Relaxed structures: La2Zr2O7

In La2Zr2O7, one O atom in 28 (next to 4 La) was replaced by H, As or Br. All runs used one cell of 44 atoms, in which the atoms and the lattice relaxed.

La2Zr2O7 (Fd-3m), relaxed in HSEsol:
{"group": "Fd-3m", "origin": 2, "cell": {"a": 10.706}, "sites": [["La", "16d", 0, 0, 0.5], ["O", "8b", 0.125, 0.125, 0.625], ["O", "48f", 0.0821, 0.375, 0.375], ["Zr", "16c", 0, 0, 0]]}

H substituting for O (next to 4 La) in La2Zr2O7 (Fd-3m), 1 in 28, spin-polarized, relaxed in HSE06:
{"group": "P-4m2", "cell": {"a": 7.599, "c": 10.752}, "sites": [["H", "1a", 0, 0, 0], ["La", "4j", 0, 0.2533, 0.8728], ["La", "4k", 0.2516, 0.5, 0.6246], ["O", "1c", 0.5, 0.5, 0.5], ["O", "2e", 0, 0, 0.2852], ["O", "2f", 0.5, 0.5, 0.2153], ["O", "2g", 0, 0.5, 0.0403], ["O", "2g", 0, 0.5, 0.4539], ["O", "2g", 0, 0.5, 0.7513], ["O", "4h", 0.2765, 0.2765, 0], ["O", "4i", 0.2044, 0.2044, 0.5], ["O", "8l", 0.209, 0.2945, 0.2488], ["Zr", "4j", 0, 0.2514, 0.3722], ["Zr", "4k", 0.2581, 0.5, 0.1188]]}

H substituting for O (next to 4 La) in La2Zr2O7 (Fd-3m), 1 in 28, spin-polarized, relaxed in PBEsol:
{"group": "P-4m2", "cell": {"a": 7.569, "c": 10.709}, "sites": [["H", "1a", 0, 0, 0], ["La", "4j", 0, 0.2529, 0.8728], ["La", "4k", 0.2513, 0.5, 0.6245], ["O", "1c", 0.5, 0.5, 0.5], ["O", "2e", 0, 0, 0.2841], ["O", "2f", 0.5, 0.5, 0.2161], ["O", "2g", 0, 0.5, 0.0392], ["O", "2g", 0, 0.5, 0.4554], ["O", "2g", 0, 0.5, 0.7511], ["O", "4h", 0.2758, 0.2758, 0], ["O", "4i", 0.2058, 0.2058, 0.5], ["O", "8l", 0.2103, 0.2931, 0.2488], ["Zr", "4j", 0, 0.2513, 0.3722], ["Zr", "4k", 0.2579, 0.5, 0.1188]]}

H substituting for O (next to 4 La) in La2Zr2O7 (Fd-3m), 1 in 28, spin-polarized, relaxed in r2SCAN:
{"group": "P-4m2", "cell": {"a": 7.622, "c": 10.786}, "sites": [["H", "1a", 0, 0, 0], ["La", "4j", 0, 0.2529, 0.8729], ["La", "4k", 0.2514, 0.5, 0.6246], ["O", "1c", 0.5, 0.5, 0.5], ["O", "2e", 0, 0, 0.2854], ["O", "2f", 0.5, 0.5, 0.2154], ["O", "2g", 0, 0.5, 0.0404], ["O", "2g", 0, 0.5, 0.4542], ["O", "2g", 0, 0.5, 0.7514], ["O", "4h", 0.2766, 0.2766, 0], ["O", "4i", 0.2047, 0.2047, 0.5], ["O", "8l", 0.209, 0.2944, 0.2488], ["Zr", "4j", 0, 0.2514, 0.3723], ["Zr", "4k", 0.258, 0.5, 0.1188]]}

H substituting for O (next to 4 La) in La2Zr2O7 (Fd-3m), 1 in 28, spin-polarized, relaxed in HSEsol:
{"group": "P-4m2", "cell": {"a": 7.545, "c": 10.677}, "sites": [["H", "1a", 0, 0, 0], ["La", "4j", 0, 0.253, 0.8728], ["La", "4k", 0.2514, 0.5, 0.6245], ["O", "1c", 0.5, 0.5, 0.5], ["O", "2e", 0, 0, 0.285], ["O", "2f", 0.5, 0.5, 0.2158], ["O", "2g", 0, 0.5, 0.0398], ["O", "2g", 0, 0.5, 0.4548], ["O", "2g", 0, 0.5, 0.7514], ["O", "4h", 0.2762, 0.2762, 0], ["O", "4i", 0.2051, 0.2051, 0.5], ["O", "8l", 0.2095, 0.2939, 0.2487], ["Zr", "4j", 0, 0.2514, 0.3722], ["Zr", "4k", 0.2582, 0.5, 0.1187]]}

As substituting for O (next to 4 La) in La2Zr2O7 (Fd-3m), 1 in 28, spin-polarized, relaxed in HSE06:
44
Lattice="0.1044 -5.4447 -5.4787 0.0009 -5.4531 5.4871 -11.0777 0.1056 0.1039" pbc="T T T"
O -2.049 -5.421 -5.326
La -3.735 -4.264 -4.214
Zr -9.479 -4.142 -4.108
Zr -1.206 -6.832 -4.023
La -6.729 -6.661 -3.936
O -10.785 -5.47 -3.223
O -0.331 -8.203 -2.65
O -8.17 -8.023 -2.699
O -5.049 -8.042 -2.665
O -8.136 -4.985 -2.722
O -2.613 -5.891 -2.607
O -5.438 -5.327 -2.162
La -9.565 -6.591 -1.501
Zr -6.86 -4.018 -1.299
Zr -9.646 -1.301 -1.311
La -6.906 -9.274 -1.188
Zr -4.093 -6.781 -1.246
La -1.613 -4.216 -0.785
O -2.625 -8.16 -0.503
O -8.328 -2.68 -0.403
O -5.575 -7.51 0.034
O -10.902 -5.351 0.041
O -7.857 -5.334 -0.006
O -5.548 -3.049 0.031
O 0.018 -2.263 0.01
O -5.478 -10.668 0.147
O -10.949 -8.878 0.096
O -3.469 -5.334 0.086
O -8.28 -8.086 0.401
O -2.642 -2.87 0.915
La -0.654 -7.203 1.177
Zr -7.066 -6.689 1.358
La -9.547 -3.93 1.351
Zr -4.247 -4.001 1.517
O -5.731 -5.318 2.23
O -10.102 -8.087 2.667
O -8.418 -5.769 2.717
O -6.398 -7.971 2.857
As -2.599 -7.755 2.978
O -3.106 -4.829 3.025
O -0.098 -5.624 3.205
La -4.829 -6.623 3.97
Zr -1.417 -4.222 4.032
O -8.651 -5.397 5.488

As substituting for O (next to 4 La) in La2Zr2O7 (Fd-3m), 1 in 28, spin-polarized, relaxed in PBEsol:
44
Lattice="0.0966 -5.4144 -5.4422 0.0016 -5.4275 5.4553 -11.0178 0.0984 0.0951" pbc="T T T"
O -2.068 -5.385 -5.282
La -3.757 -4.244 -4.122
Zr -9.423 -4.13 -4.08
Zr -1.202 -6.779 -3.991
La -6.738 -6.659 -3.967
O -10.747 -5.418 -3.163
O -8.14 -7.988 -2.685
O -8.089 -4.996 -2.705
O -0.3 -8.161 -2.627
O -5.046 -8.018 -2.647
O -2.6 -5.837 -2.586
O -5.381 -5.283 -2.178
La -9.506 -6.561 -1.471
Zr -6.827 -4.016 -1.291
Zr -9.591 -1.297 -1.305
La -6.866 -9.242 -1.207
Zr -4.073 -6.755 -1.249
La -1.598 -4.174 -0.822
O -2.595 -8.114 -0.522
O -8.268 -2.657 -0.376
O -5.549 -7.471 0.04
O -10.866 -5.31 0.033
O -7.855 -5.309 -0.004
O -5.503 -3.039 0.023
O 0.013 -2.227 0.002
O -10.905 -8.894 0.092
O -3.431 -5.315 0.081
O -5.459 -10.607 0.16
O -8.259 -8.044 0.363
O -2.61 -2.872 0.932
La -0.679 -7.183 1.121
Zr -7.042 -6.661 1.342
La -9.554 -3.933 1.405
Zr -4.226 -3.995 1.495
O -5.707 -5.298 2.215
O -10.036 -8.036 2.634
O -8.355 -5.705 2.72
O -6.376 -7.948 2.834
As -2.558 -7.646 2.982
O -3.103 -4.881 3.009
O -0.072 -5.572 3.127
La -4.807 -6.595 3.954
Zr -1.412 -4.22 3.999
O -8.566 -5.384 5.459

As substituting for O (next to 4 La) in La2Zr2O7 (Fd-3m), 1 in 28, spin-polarized, relaxed in r2SCAN:
44
Lattice="0.0958 -5.4569 -5.4853 0.0053 -5.4672 5.4957 -11.09 0.1014 0.0907" pbc="T T T"
O -2.078 -5.431 -5.337
La -3.79 -4.279 -4.186
Zr -9.501 -4.152 -4.113
Zr -1.22 -6.837 -4.031
La -6.772 -6.707 -3.984
O -10.824 -5.465 -3.21
O -0.322 -8.224 -2.663
O -8.194 -8.051 -2.707
O -5.063 -8.071 -2.675
O -8.15 -5.005 -2.733
O -2.621 -5.901 -2.614
O -5.43 -5.332 -2.183
La -9.575 -6.612 -1.494
Zr -4.097 -6.805 -1.257
Zr -6.867 -4.036 -1.311
Zr -9.656 -1.311 -1.317
La -6.92 -9.313 -1.21
La -1.598 -4.223 -0.821
O -2.62 -8.171 -0.524
O -8.324 -2.679 -0.398
O -5.574 -7.538 0.036
O -10.916 -5.359 0.032
O -7.87 -5.353 -0.011
O -5.544 -3.063 0.022
O 0.016 -2.249 0.004
O -5.506 -10.696 0.148
O -10.968 -8.912 0.081
O -3.452 -5.357 0.083
O -8.3 -8.105 0.392
O -2.639 -2.876 0.913
La -0.687 -7.22 1.157
Zr -7.069 -6.711 1.351
La -9.596 -3.96 1.396
Zr -4.248 -4.013 1.502
O -5.733 -5.331 2.225
O -10.126 -8.105 2.666
O -8.408 -5.777 2.73
O -6.389 -8.003 2.848
As -2.599 -7.774 2.986
O -3.104 -4.867 3.019
O -0.074 -5.611 3.178
La -4.816 -6.631 3.975
Zr -1.415 -4.237 4.032
O -8.656 -5.416 5.496

As substituting for O (next to 4 La) in La2Zr2O7 (Fd-3m), 1 in 28, spin-polarized, relaxed in HSEsol:
44
Lattice="0.0987 -5.3991 -5.4301 -0.0002 -5.4076 5.4386 -10.9849 0.0987 0.0992" pbc="T T T"
O -2.055 -5.362 -5.272
La -3.745 -4.209 -4.136
Zr -9.399 -4.115 -4.068
Zr -1.205 -6.758 -3.989
La -6.705 -6.635 -3.937
O -10.716 -5.407 -3.165
O -8.117 -7.965 -2.675
O -8.07 -4.966 -2.694
O -0.318 -8.131 -2.629
O -5.019 -7.992 -2.641
O -2.597 -5.82 -2.584
O -5.379 -5.281 -2.157
La -9.479 -6.542 -1.469
Zr -6.817 -3.997 -1.283
Zr -9.566 -1.296 -1.303
La -6.851 -9.222 -1.203
Zr -4.064 -6.726 -1.249
La -1.592 -4.163 -0.822
O -2.584 -8.086 -0.509
O -8.247 -2.658 -0.393
O -5.521 -7.458 0.04
O -10.829 -5.293 0.033
O -7.814 -5.301 -0.001
O -5.496 -3.033 0.031
O 0.016 -2.223 0.007
O -10.858 -8.848 0.076
O -3.418 -5.297 0.08
O -5.447 -10.576 0.158
O -8.223 -8.024 0.38
O -2.611 -2.854 0.917
La -0.682 -7.159 1.104
Zr -7.007 -6.645 1.342
La -9.527 -3.922 1.404
Zr -4.21 -3.982 1.494
O -5.685 -5.281 2.212
O -10.025 -8.011 2.625
O -8.323 -5.709 2.716
O -6.337 -7.927 2.824
As -2.545 -7.613 2.975
O -3.088 -4.84 2.999
O -0.061 -5.539 3.122
La -4.791 -6.575 3.953
Zr -1.407 -4.2 3.986
O -8.563 -5.369 5.449

Br substituting for O (next to 4 La) in La2Zr2O7 (Fd-3m), 1 in 28, spin-polarized, relaxed in HSE06:
44
Lattice="-0.0722 -5.4215 -5.4594 0.1304 -5.474 5.5117 -11.0239 0.059 -0.2049" pbc="T T T"
Zr -1.339 -6.769 -4.014
O -11.014 -5.32 -3.281
O -8.311 -8.072 -2.884
O -8.263 -4.879 -2.879
O -2.725 -6.412 -2.694
O -10.222 -2.677 -2.698
O -0.361 -8.194 -2.577
Br -2.8 -3.421 -2.592
O -5.524 -5.347 -2.467
Zr -4.264 -6.731 -1.558
La -9.652 -6.78 -1.474
Zr -6.898 -3.994 -1.538
Zr -1.392 -9.605 -1.263
La -0.684 -3.825 -1.048
O -8.029 -2.484 -0.679
O -2.901 -8.255 -0.52
O -5.69 -7.637 -0.233
O -5.345 -3.157 -0.236
O -8.611 -10.712 -0.082
O -7.744 -5.293 -0.132
O -10.963 -5.483 0.005
O -3.439 -5.529 -0.047
O -10.73 -2.096 -0.01
O -2.148 -0.102 0.002
O -0.092 -8.687 0.196
O -8.361 -7.97 0.359
O -2.359 -2.957 0.617
La -4.523 -9.302 1.001
La -1.73 -6.802 1.047
Zr -6.921 -6.666 1.166
Zr -4.05 -3.98 1.184
La -6.901 -1.309 1.176
Zr -9.583 -9.432 1.275
La -9.69 -4.164 1.545
O -5.506 -5.355 2.077
O -6.047 -8.084 2.516
O -5.078 -2.695 2.546
O -8.172 -5.76 2.611
O -2.707 -5.02 2.71
O -10.827 -5.37 3.275
La -4.246 -6.646 3.737
La -6.827 -4.004 3.827
Zr -9.362 -6.667 4.081
O -5.542 -5.425 5.186

Br substituting for O (next to 4 La) in La2Zr2O7 (Fd-3m), 1 in 28, spin-polarized, relaxed in PBEsol:
44
Lattice="-0.0734 -5.402 -5.4372 0.1202 -5.4442 5.4794 -10.9655 0.0474 -0.196" pbc="T T T"
Zr -1.337 -6.73 -4.017
O -10.967 -5.299 -3.254
O -8.278 -8.045 -2.875
O -8.227 -4.891 -2.864
O -2.709 -6.392 -2.677
O -10.166 -2.67 -2.696
O -0.357 -8.149 -2.577
Br -2.818 -3.423 -2.554
O -5.495 -5.332 -2.473
La -9.602 -6.746 -1.475
Zr -4.248 -6.708 -1.537
Zr -6.857 -3.986 -1.528
Zr -1.398 -9.545 -1.279
La -0.681 -3.813 -1.058
O -7.995 -2.49 -0.655
O -2.892 -8.209 -0.512
O -5.659 -7.629 -0.224
O -5.316 -3.137 -0.241
O -8.551 -10.669 -0.089
O -7.744 -5.277 -0.132
O -10.912 -5.485 0.017
O -3.415 -5.52 -0.026
O -10.672 -2.097 -0.005
O -2.192 -0.084 0.005
O -0.107 -8.642 0.189
O -8.314 -7.951 0.323
O -2.341 -2.944 0.595
La -4.485 -9.299 0.977
La -1.696 -6.772 1.072
Zr -6.883 -6.64 1.161
Zr -4.027 -3.96 1.19
La -6.856 -1.315 1.186
Zr -9.538 -9.399 1.258
La -9.631 -4.142 1.513
O -5.473 -5.344 2.075
O -6.014 -8.054 2.503
O -5.078 -2.685 2.54
O -8.132 -5.724 2.597
O -2.705 -4.988 2.69
O -10.795 -5.363 3.235
La -4.237 -6.614 3.729
La -6.818 -3.981 3.837
Zr -9.322 -6.635 4.056
O -5.53 -5.419 5.159

Br substituting for O (next to 4 La) in La2Zr2O7 (Fd-3m), 1 in 28, spin-polarized, relaxed in r2SCAN:
44
Lattice="-0.0717 -5.4387 -5.4709 0.124 -5.4892 5.5212 -11.0372 0.0531 -0.1981" pbc="T T T"
Zr -1.349 -6.778 -4.038
O -11.034 -5.339 -3.286
O -8.319 -8.101 -2.89
O -8.286 -4.903 -2.873
O -2.732 -6.431 -2.704
O -10.253 -2.679 -2.719
O -0.365 -8.214 -2.595
Br -2.828 -3.452 -2.557
O -5.533 -5.372 -2.464
La -9.654 -6.785 -1.489
Zr -4.263 -6.751 -1.545
Zr -6.91 -4.013 -1.54
Zr -1.398 -9.617 -1.281
La -0.683 -3.847 -1.053
O -8.062 -2.513 -0.67
O -2.9 -8.271 -0.519
O -5.689 -7.664 -0.221
O -5.366 -3.159 -0.222
O -8.627 -10.751 -0.085
O -7.769 -5.317 -0.128
O -10.974 -5.522 0.017
O -3.428 -5.549 -0.032
O -10.752 -2.102 -0.01
O -2.191 -0.09 -0.004
O -0.097 -8.721 0.192
O -8.362 -8.011 0.348
O -2.369 -2.957 0.608
La -4.509 -9.346 0.994
La -1.702 -6.83 1.088
Zr -6.928 -6.691 1.179
Zr -4.053 -3.99 1.196
La -6.882 -1.345 1.181
Zr -9.6 -9.464 1.273
La -9.693 -4.172 1.532
O -5.51 -5.38 2.085
O -6.061 -8.115 2.528
O -8.186 -5.779 2.621
O -5.089 -2.706 2.563
O -2.715 -5.013 2.714
O -10.864 -5.4 3.264
La -4.243 -6.655 3.756
La -6.857 -4.013 3.868
Zr -9.389 -6.689 4.085
O -5.556 -5.452 5.204

Br substituting for O (next to 4 La) in La2Zr2O7 (Fd-3m), 1 in 28, spin-polarized, relaxed in HSEsol:
44
Lattice="-0.0704 -5.3874 -5.4184 0.121 -5.4291 5.46 -10.9255 0.0513 -0.1937" pbc="T T T"
Zr -1.334 -6.716 -4.009
O -10.924 -5.285 -3.252
O -8.243 -8.02 -2.861
O -8.193 -4.851 -2.859
O -2.702 -6.366 -2.684
O -10.152 -2.653 -2.696
O -0.363 -8.13 -2.583
Br -2.826 -3.432 -2.517
O -5.481 -5.321 -2.447
La -9.582 -6.758 -1.45
Zr -4.216 -6.685 -1.529
Zr -6.832 -3.969 -1.516
Zr -1.383 -9.513 -1.28
La -0.679 -3.818 -1.058
O -7.983 -2.49 -0.654
O -2.87 -8.183 -0.513
O -5.631 -7.589 -0.224
O -5.308 -3.13 -0.228
O -8.533 -10.645 -0.092
O -7.702 -5.265 -0.129
O -10.875 -5.466 0.019
O -3.389 -5.495 -0.031
O -10.642 -2.088 -0.014
O -2.178 -0.084 -0.01
O -0.088 -8.609 0.169
O -8.273 -7.933 0.338
O -2.344 -2.924 0.587
La -4.465 -9.254 0.979
La -1.685 -6.768 1.094
Zr -6.852 -6.622 1.164
Zr -4.01 -3.952 1.186
La -6.835 -1.3 1.184
Zr -9.49 -9.375 1.262
La -9.585 -4.125 1.496
O -5.453 -5.322 2.066
O -5.993 -8.03 2.5
O -5.039 -2.678 2.538
O -8.102 -5.713 2.588
O -2.687 -4.96 2.68
O -10.75 -5.335 3.225
La -4.195 -6.589 3.73
La -6.778 -3.97 3.813
Zr -9.295 -6.618 4.035
O -5.505 -5.394 5.147
